RhPt2Zn (P4/mmm)

The starting structure is a calculated one from the Alexandria database (agm002324989).

Method
Our DFT code relaxed the cell in r2SCAN, with our DFT code's soft PAW datasets, plane waves to 500 eV, Gaussian smearing of 0.1 eV. A copy was also relaxed with the hybrid HSE06 (our DFT code).

Computing times, on virtual CPUs of a shared AMD EPYC server
Method | k-points | One run
r2SCAN (our DFT code) | 9×9×9 | 29 s on 1 CPU
MS-B86bl (VASP) | 9×9×9 | not given
r2SCAN+rVV10 (our DFT code) | 9×9×9 | 20 s on 1 CPU
HSE06 (our DFT code) | 7×7×7 | 40 s on 2 CPUs
HISS (our DFT code) | 7×7×7 | 41 s on 2 CPUs
PBEsol+DMFT (w2dynamics) | 16×16×16 | not given
One run is the wall time to compute the 4-atom cell from scratch, at fixed geometry with those k-points, plus any analysis of its bands, orbitals and charges, which differs between methods. DMFT's k-points and times are for primitive cells, which can have fewer atoms, and one run covers its bands and all the iterations of its loop.

The plasma energy is the unscreened one, from the bands' slopes on the Fermi surface, which was sampled on a fine grid of its own, and not on the k-mesh. It is not the plasmon's energy, which is shifted by transitions between bands. Among metals that have been measured, Drude fits to optical data mostly come within 10% of such values for simple and noble metals. They are up to about 40% lower for transition metals and their compounds, and lower still for strongly correlated ones. The mean over directions is a root mean square. Spin-orbit coupling can matter with Pt: in tests on metals with 5d elements, it lowered the plasma energy by 5% typically and 17% at most. The resistivity is only the part that phonons cause in a perfect, ordered crystal, by the Boltzmann equation with harmonic phonons and no thermal expansion. In tests, half of 74 compounds measured 1.1 to 2 times r2SCAN's value, or 1.2 to 2.1 times PBEsol's, in part from their defects. A quarter measured more, carbides often several times as much, and a few about a third less than was computed. Spin-orbit coupling is left out, and can matter with Pt: in tests with Ta, W, Re, Ir and Pt, leaving it out put the resistivity 4 to 36% low. The mean over directions is the inverse of the mean conductivity, and is near a polycrystal's value. HSE06 tends to make a metal's bands too wide and its moments too large, so a GGA is often nearer to measurement.

Structure
data_RhPt2Zn
_symmetry_space_group_name_H-M 'P4/mmm'
_symmetry_Int_Tables_number 123
_cell_length_a 3.831
_cell_length_b 3.831
_cell_length_c 3.927
_cell_angle_alpha 90
_cell_angle_beta 90
_cell_angle_gamma 90
loop_
_atom_site_label
_atom_site_fract_x
_atom_site_fract_y
_atom_site_fract_z
Zn1 0.5 0.5 0
Rh1 0 0 0
Pt1 0 0.5 0.5

Properties
Property | r2SCAN | HSE06
Formation energy (eV/atom) | −0.307 | −0.374
Volume per atom (Å³) | 14.41 | 14.35
Resistivity from phonons at 300 K (mean over directions), in μΩ cm | 9.6 | n/a
Drude plasma energy (mean over directions), in eV | 6.48 | n/a

It has no band gap in r2SCAN, and the states at the Fermi level are mainly Pt d and Rh d. It has none in HSE06 or HISS either. Dynamical mean-field theory (PBEsol+DMFT in w2dynamics; U = 4.5 eV and J = 0.67 eV on Rh d) describes the paramagnet at 600 K. Such results depend on U and J. The paramagnet is a Fermi liquid. It has a mass enhancement of 1.1 and no large unscreened d moment.

Stability
At 0 K, r2SCAN finds no imaginary vibration in a supercell of 192 atoms.